Computed properties of Li2PbGeSe4 (I-42m)

The starting structure is a calculated one, made by putting other elements into a structure from the Materials Project or the Crystallography Open Database and relaxing it with the learned potential PET-OMat.

How was it computed?
We optimised the atoms and lattice with plane-wave HSE06 in VASP, keeping the symmetry. We then ran G0W0@r2SCAN (VASP) on the result. For comparison we relaxed it with r2SCAN (VASP).

Computing times, on virtual CPUs of a shared Intel Xeon server
Method | k-points | One run
HSE06 (VASP) | 3×3×3 | 7.9 min on 2 CPUs
r2SCAN (VASP) | 5×5×5 | 3 min on 1 CPU
revTPSS (VASP) | 5×5×5 | 5.2 min on 1 CPU
G0W0@r2SCAN (VASP) | 4×4×4 | 10 min on 16 CPUs
One run is the wall time to compute the 8-atom cell from scratch, at fixed geometry with those k-points, plus any analysis of its bands, orbitals and charges, which differs between methods. Semilocal runs correct the energies, forces and stresses of HSE06 (VASP) for a coarse k-mesh, and a single run's time leaves them out.

The G0W0@r2SCAN k-mesh misses a band edge, which was reached by a step of 0.12 eV along the r2SCAN bands. Spin-orbit coupling is left out of the properties listed below, though the crystal holds Pb. The HSE06 k-mesh is coarse, which can put its gap about 0.05 eV off.

Where are the atoms?
The crystal is tetragonal (I-42m). Its primitive cell in fractional coordinates:
a, b, c = 6.321, 6.321, 6.321 Å; α, β, γ = 114.41°, 114.41°, 99.99°
Li 0.75 0.25 0.5
Li 0.25 0.75 0.5
Ge 0.5 0.5 0
Se 0.8647 0.8647 0.3986
Se 0.5339 0.1353 0
Se 0.4661 0.4661 0.6014
Se 0.1353 0.5339 0
Pb 0 0 0

What does the calculation predict?
Property | HSE06 | G0W0@r2SCAN | r2SCAN
Band gap (eV) | 2.40 | 2.16 | 1.92
Formation energy (eV/atom) | −0.824 | n/a | −0.862
Volume per atom (Å³) | 23.82 | n/a | 23.97
Harmonic-mean electron mass (m_e) | n/a | n/a | 0.368
Harmonic-mean hole mass (m_e) | n/a | n/a | 0.58

In HSE06 the gap is indirect.

What is known of its stability?
At 0 K, PBEsol in the program GPAW finds a vibration that is very soft or unstable, though PBEsol in the program VASP finds no imaginary vibration at the zone centre.